Relaxed structures: Sr3FeN3

One point defect at a time was put into Sr3FeN3: N vacancy; Fe vacancy; Li interstitial. The perfect cell has 28 atoms. Its lattice was held, and the atoms relaxed.

A neutral N vacancy in Sr3FeN3 (P63/m), 28-atom cell, spin-polarized, relaxed in r2SCAN:
27
Lattice="7.6059 0 0 -3.8029 6.5869 0 0 0 10.5743" pbc="T T T"
N 4.771 0.745 1.345
N 2.064 2.034 1.319
Fe 3.793 2.182 1.322
Sr -0.734 2.38 1.322
N 4.537 3.753 1.308
Sr 2.118 4.79 1.327
Sr -1.407 6.021 1.258
Sr 5.386 0.577 3.965
Sr 1.695 1.925 3.965
N -0.809 2.8 3.965
Sr 4.49 4.133 3.965
Fe 0.078 4.351 3.965
N 1.854 4.623 3.965
N 4.771 0.745 6.585
N 2.064 2.034 6.612
Fe 3.793 2.182 6.609
Sr -0.734 2.38 6.608
N 4.537 3.753 6.622
Sr 2.118 4.79 6.604
Sr -1.407 6.021 6.672
Sr 5.181 0.563 9.252
Sr 1.67 1.827 9.252
N -0.759 2.824 9.252
Sr 4.499 4.2 9.252
Fe -0.022 4.396 9.252
N 1.706 4.535 9.252
N -1.021 5.824 9.252

A neutral N vacancy in Sr3FeN3 (P63/m), 28-atom cell, spin-polarized, relaxed in PBEsol:
27
Lattice="7.511 0 0 -3.7555 6.5048 0 0 0 10.4918" pbc="T T T"
N 4.725 0.745 1.334
N 2.027 2.018 1.313
Fe 3.746 2.164 1.319
Sr -0.702 2.365 1.302
N 4.481 3.726 1.309
Sr 2.06 4.733 1.31
Sr -1.376 5.922 1.262
Sr 5.259 0.594 3.934
Sr 1.695 1.871 3.934
N -0.746 2.762 3.934
Sr 4.449 4.105 3.934
Fe 0.069 4.262 3.934
N 1.758 4.519 3.934
N 4.725 0.745 6.535
Fe 3.746 2.164 6.549
N 2.027 2.018 6.556
Sr -0.702 2.365 6.567
N 4.481 3.726 6.56
Sr 2.06 4.733 6.559
Sr -1.376 5.922 6.606
Sr 5.126 0.572 9.18
Sr 1.669 1.784 9.18
N -0.758 2.782 9.18
Sr 4.43 4.146 9.18
Fe -0.017 4.338 9.18
N 1.699 4.47 9.18
N -0.999 5.761 9.18

A neutral Fe vacancy in Sr3FeN3 (P63/m), 28-atom cell, spin-polarized, relaxed in r2SCAN:
{"group": "P-6", "cell": {"a": 7.606, "c": 10.574}, "sites": [["Fe", "1b", 0, 0, 0.5], ["Fe", "2h", "1/3", "2/3", 0.2606], ["N", "3j", 0.3221, 0.0458, 0], ["N", "3k", 0.2385, 0.027, 0.5], ["N", "6l", 0.1004, 0.6509, 0.2552], ["Sr", "3j", 0.0468, 0.6575, 0], ["Sr", "3k", 0.0296, 0.6128, 0.5], ["Sr", "6l", 0.3166, 0.0604, 0.2393]]}

A neutral Fe vacancy in Sr3FeN3 (P63/m), 28-atom cell, spin-polarized, relaxed in PBEsol:
{"group": "P-6", "cell": {"a": 7.511, "c": 10.492}, "sites": [["Fe", "1b", 0, 0, 0.5], ["Fe", "2h", "1/3", "2/3", 0.2621], ["N", "3j", 0.3228, 0.042, 0], ["N", "3k", 0.2389, 0.0262, 0.5], ["N", "6l", 0.0991, 0.6516, 0.2554], ["Sr", "3j", 0.0455, 0.6579, 0], ["Sr", "3k", 0.0292, 0.6099, 0.5], ["Sr", "6l", 0.3164, 0.0611, 0.2372]]}

A neutral Li interstitial in Sr3FeN3 (P63/m), 28-atom cell, spin-polarized, relaxed in r2SCAN:
29
Lattice="7.6059 0 0 -3.8029 6.5869 0 0 0 10.5743" pbc="T T T"
Sr -0.793 2.391 1.32
N 4.711 0.83 1.389
N 2.01 2.104 1.351
Fe 3.734 2.263 1.387
N 4.456 3.842 1.411
Sr 1.979 4.804 1.435
Sr -1.429 6.086 1.38
Sr 1.741 1.846 3.944
Sr 5.15 0.564 3.999
N -0.736 2.808 3.967
Fe -0.014 4.387 3.991
N 1.711 4.545 4.027
N -0.99 5.82 3.989
Sr 4.514 4.26 4.058
Sr -0.486 2.041 6.416
N 4.858 0.769 6.635
N 2.061 2.021 6.608
Fe 3.832 2.232 6.636
Sr -1.329 6.06 6.648
N 4.481 3.914 6.7
Sr 2.051 4.738 6.669
Li 5.662 3.324 7.976
Sr 5.05 0.59 9.305
Sr 1.67 1.912 9.284
N -0.76 2.735 9.252
Fe -0.112 4.418 9.316
N 1.66 4.63 9.344
N -1.137 5.881 9.318
Sr 4.206 4.609 9.536

A neutral Li interstitial in Sr3FeN3 (P63/m), 28-atom cell, spin-polarized, relaxed in PBEsol:
29
Lattice="7.511 0 0 -3.7555 6.5048 0 0 0 10.4918" pbc="T T T"
N 1.966 2.089 1.33
Sr -0.763 2.352 1.336
N 4.64 0.793 1.369
Fe 3.685 2.23 1.359
N 4.417 3.796 1.398
Sr 1.933 4.752 1.437
Sr -1.421 5.989 1.383
Sr 1.74 1.814 3.9
N -0.744 2.772 3.938
Sr 5.095 0.578 3.954
Sr 4.437 4.213 4
Fe -0.01 4.337 3.977
N 1.708 4.478 4.006
N -0.966 5.774 3.968
Sr -0.464 2.029 6.339
N 4.787 0.789 6.598
N 2.066 2.024 6.572
Fe 3.787 2.2 6.592
N 4.44 3.822 6.598
Sr 2.025 4.713 6.604
Sr -1.345 5.953 6.575
Li 5.59 3.281 7.916
Sr 1.651 1.855 9.223
N -0.765 2.744 9.23
Fe -0.113 4.367 9.235
N -1.111 5.779 9.23
Sr 5.018 0.613 9.254
N 1.608 4.543 9.255
Sr 4.138 4.543 9.49
